Crystal record: Cu2GaBiSe4 (I-4)

Cu2GaBiSe4 was modelled from Cu2GaAlSe4 (I-4; itself made from CuGaSe2 by substitution) by replacing Al by Bi.

Method
The geometry is from PBEsol (VASP, 500 eV cutoff) under symmetry constraints. Single-point runs followed with the hybrid HSEsol (our DFT code) and PBE+U (our DFT code; an effective U of 5 eV on Cu d and 4 eV on V d (orthogonalised atomic orbitals)). Values from the machine-learned potential PET-OMat-S follow a separate relaxation.

Computing times, on virtual CPUs of a shared Intel Xeon (Granite Rapids) server
Method | k-points | One run
PBEsol (VASP) | 6×6×6 | not given
PBE+U (our DFT code) | 6×6×6 | 66 s on 1 CPU
r2SCAN (our DFT code) | 6×6×6 | 1.8 min on 1 CPU
HSEsol (our DFT code) | 3×3×3 | 4.3 min on 1 CPU
PET-OMat-S | n/a | under 1 s on 1 CPU
One run is the wall time to compute the 8-atom cell from scratch, at fixed geometry with those k-points, plus any analysis of its bands, orbitals and charges, which differs between methods.

The HSEsol k-mesh misses a band edge, which was reached by a step of 0.17 eV along the PBEsol bands. Spin-orbit coupling is left out of the properties listed below, though the crystal holds Bi. In PBEsol, the valence edge lies off the points of symmetry and was only roughly located, which at times puts the hole mass 10% or more off.

Structure
The crystal is tetragonal, I-4 (No. 82), with a = 5.780 Å, c = 11.616 Å. Its sites are Bi 2b (0, 0, 1/2); Cu 2d (1/2, 0, 1/4), 2a (0, 0, 0); Ga 2c (0, 1/2, 1/4); Se 8g (0.219, 0.214, 0.1384). Ga has 4 Se at 2.45 Å; Cu has 4 Se at 2.39 to 2.42 Å; Bi has 4 Se at 2.82 Å.

Properties
Property | Method and value
Band gap (eV) | PBEsol gives 0.68, HSEsol gives 1.26, PBE+U gives 0.92
Formation energy (eV/atom) | PBEsol gives −0.274, PET-OMat-S gives −0.304
Volume per atom (Å³) | PBEsol gives 24.26, PET-OMat-S gives 25.44
Bulk modulus (GPa) | PET-OMat-S gives 53
Harmonic-mean hole mass (m_e) | PBEsol gives 0.78

In PBEsol the gap is indirect; the valence edge is mainly Se p and Cu d.

Stability
At 0 K, PET-OMat-S finds no imaginary vibration in a supercell of 64 atoms.